Relaxed structures: Ge2BiSbTe5

In Ge2BiSbTe5, every Bi atom was replaced by Sc or In. Each began in the structure of Ge2BiSbTe5, and the atoms and the lattice relaxed within its symmetry.

Ge2InSbTe5 (Cm), relaxed in PBEsol:
{"group": "Cm", "cell": {"a": 13.245, "b": 5.986, "c": 9.351, "beta": 134.72}, "sites": [["Ge", "2a", 0.0141, 0.5, 0.0086], ["Ge", "2a", 0.4067, 0.5, 0.19], ["In", "2a", 0.3101, 0, 0.4222], ["Sb", "2a", 0.1826, 0.5, 0.5748], ["Te", "2a", 0.0023, 0, 0.0076], ["Te", "2a", 0.1047, 0.5, 0.8156], ["Te", "2a", 0.1971, 0, 0.6055], ["Te", "2a", 0.2959, 0.5, 0.3898], ["Te", "2a", 0.3866, 0, 0.1857]]}

Ge2InSbTe5 (Cm), held on the lattice of Ge2BiSbTe5, relaxed in PBEsol:
{"group": "Cm", "cell": {"a": 13.472, "b": 6.037, "c": 9.495, "beta": 134.3}, "sites": [["Ge", "2a", 0.0889, 0, 0.3755], ["Ge", "2a", 0.4868, 0, 0.9774], ["In", "2a", 0.18, 0.5, 0.7876], ["Sb", "2a", 0.3164, 0, 0.2096], ["Te", "2a", 0.0029, 0, 0.0159], ["Te", "2a", 0.1097, 0.5, 0.4128], ["Te", "2a", 0.2155, 0, 0.8129], ["Te", "2a", 0.303, 0.5, 0.1972], ["Te", "2a", 0.3968, 0, 0.611]]}
